Relaxed structures: Ca4Zr3O10

In Ca4Zr3O10, every Zr atom was replaced by Ti, Sn or Hf. Each began in the structure of Ca4Zr3O10, and the atoms and the lattice relaxed within its symmetry.

Ca4Zr3O10 (I4/mmm), unstable to distortion according to a learned potential, relaxed in N12 (VASP):
{"group": "I4/mmm", "cell": {"a": 4.081, "c": 28.086}, "sites": [["Ca", "4e", 0, 0, 0.295], ["Ca", "4e", 0, 0, 0.4295], ["O", "4c", 0, 0.5, 0], ["O", "4e", 0, 0, 0.0726], ["O", "4e", 0, 0, 0.2186], ["O", "8g", 0, 0.5, 0.1447], ["Zr", "2a", 0, 0, 0], ["Zr", "4e", 0, 0, 0.1465]]}

Ca4Ti3O10 (I4/mmm), unstable to distortion according to a learned potential, relaxed in N12 (VASP):
{"group": "I4/mmm", "cell": {"a": 3.827, "c": 26.941}, "sites": [["Ca", "4e", 0, 0, 0.2968], ["Ca", "4e", 0, 0, 0.4308], ["O", "4c", 0, 0.5, 0], ["O", "4e", 0, 0, 0.0712], ["O", "4e", 0, 0, 0.2146], ["O", "8g", 0, 0.5, 0.1423], ["Ti", "2a", 0, 0, 0], ["Ti", "4e", 0, 0, 0.144]]}

Ca4Sn3O10 (I4/mmm), unstable to distortion according to a learned potential, relaxed in N12 (VASP):
{"group": "I4/mmm", "cell": {"a": 4.008, "c": 27.712}, "sites": [["Ca", "4e", 0, 0, 0.2949], ["Ca", "4e", 0, 0, 0.4292], ["O", "4c", 0, 0.5, 0], ["O", "4e", 0, 0, 0.0722], ["O", "4e", 0, 0, 0.2176], ["O", "8g", 0, 0.5, 0.1431], ["Sn", "2a", 0, 0, 0], ["Sn", "4e", 0, 0, 0.1452]]}

Ca4Hf3O10 (I4/mmm), unstable to distortion according to a learned potential, relaxed in N12 (VASP):
{"group": "I4/mmm", "cell": {"a": 4.035, "c": 27.943}, "sites": [["Ca", "4e", 0, 0, 0.2947], ["Ca", "4e", 0, 0, 0.4294], ["Hf", "2a", 0, 0, 0], ["Hf", "4e", 0, 0, 0.1457], ["O", "4c", 0, 0.5, 0], ["O", "4e", 0, 0, 0.0723], ["O", "4e", 0, 0, 0.2176], ["O", "8g", 0, 0.5, 0.1441]]}

Ca4Ti3O10 (I4/mmm), held on the lattice of Ca4Zr3O10, relaxed in HSE06 (VASP):
{"group": "I4/mmm", "cell": {"a": 4.103, "c": 28.334}, "sites": [["Ca", "4e", 0, 0, 0.3031], ["Ca", "4e", 0, 0, 0.4355], ["O", "4c", 0, 0.5, 0], ["O", "4e", 0, 0, 0.0687], ["O", "4e", 0, 0, 0.2087], ["O", "8g", 0, 0.5, 0.1418], ["Ti", "2a", 0, 0, 0], ["Ti", "4e", 0, 0, 0.1431]]}

Ca4Ti3O10 (I4/mmm), held on the lattice of Ca4Zr3O10, relaxed in PBEsol (VASP):
{"group": "I4/mmm", "cell": {"a": 4.099, "c": 28.215}, "sites": [["Ca", "4e", 0, 0, 0.3011], ["Ca", "4e", 0, 0, 0.435], ["O", "4c", 0, 0.5, 0], ["O", "4e", 0, 0, 0.0695], ["O", "4e", 0, 0, 0.211], ["O", "8g", 0, 0.5, 0.1429], ["Ti", "2a", 0, 0, 0], ["Ti", "4e", 0, 0, 0.1442]]}

Ca4Ti3O10 (I4/mmm), held on the lattice of Ca4Zr3O10, relaxed in r2SCAN (VASP):
{"group": "I4/mmm", "cell": {"a": 4.111, "c": 28.384}, "sites": [["Ca", "4e", 0, 0, 0.301], ["Ca", "4e", 0, 0, 0.4344], ["O", "4c", 0, 0.5, 0], ["O", "4e", 0, 0, 0.0694], ["O", "4e", 0, 0, 0.2102], ["O", "8g", 0, 0.5, 0.1421], ["Ti", "2a", 0, 0, 0], ["Ti", "4e", 0, 0, 0.1433]]}

Ca4Ti3O10 (I4/mmm), held on the lattice of Ca4Zr3O10, relaxed in N12 (VASP):
{"group": "I4/mmm", "cell": {"a": 4.081, "c": 28.083}, "sites": [["Ca", "4e", 0, 0, 0.3009], ["Ca", "4e", 0, 0, 0.4354], ["O", "4c", 0, 0.5, 0], ["O", "4e", 0, 0, 0.0696], ["O", "4e", 0, 0, 0.212], ["O", "8g", 0, 0.5, 0.1442], ["Ti", "2a", 0, 0, 0], ["Ti", "4e", 0, 0, 0.1455]]}
